Computed properties of CaCdF2I2 (R-3m)

The starting structure is that of CdF2 (Fm-3m), with half of the Cd replaced by Ca and half of the F replaced by I in one ordered arrangement.

The geometry is from PBE (VASP, 520 eV cutoff) under symmetry constraints. Single-point runs followed with the hybrid HSE06@PBE (GPAW) and r2SCAN (VASP). Values from the machine-learned potential PET-MAD-S 1.6+D3(BJ) follow a separate relaxation.

Computing times, on virtual CPUs of a shared server
Method | k-points | One run
PBE (VASP) | 5×5×5 | not given
r2SCAN (VASP) | 5×5×5 | not given
HSE06@PBE (GPAW) | 3×3×3 | 2.3 min on 2 CPUs
PET-MAD-S 1.6+D3(BJ) | n/a | under 1 s on 1 CPU
One run is the wall time to compute the 6-atom cell from scratch, at fixed geometry with those k-points, plus any analysis of its bands, orbitals and charges, which differs between methods.

A machine-learned potential finds that this structure, once disturbed, distorts and gains at least 248 meV per atom. Spin-orbit coupling is left out of the properties listed below, though the crystal holds I. The formation energy's elemental references include the I2 molecule.

The crystal is trigonal (R-3m). Its primitive cell in POSCAR format:
CaCdF2I2
1.0
-5.9264 0 0
2.9632 -5.1324 0
2.9632 1.7108 7.0561
F Ca Cd I
2 1 1 2
Direct
0.8015 0.4007 0.2022
0.1985 0.5993 0.7978
0 0.5 0.5
0 0 0
0.2491 0.1245 0.3736
0.7509 0.8755 0.6264

Method | Band gap (eV) | Formation energy (eV/atom) | Volume per atom (Å³)
PBE | 2.58 | −1.768 | 35.77
HSE06@PBE | 3.88 | n/a | n/a
PET-MAD-S 1.6+D3(BJ) | n/a | −1.944 | 32.65
r2SCAN | 3.05 | n/a | n/a

In PBE the gap is indirect; the valence edge is mainly I p and F p; the conduction edge is mainly Cd s and I p.

At 0 K, PET-MAD-S 1.6+D3(BJ) finds it unstable against strain.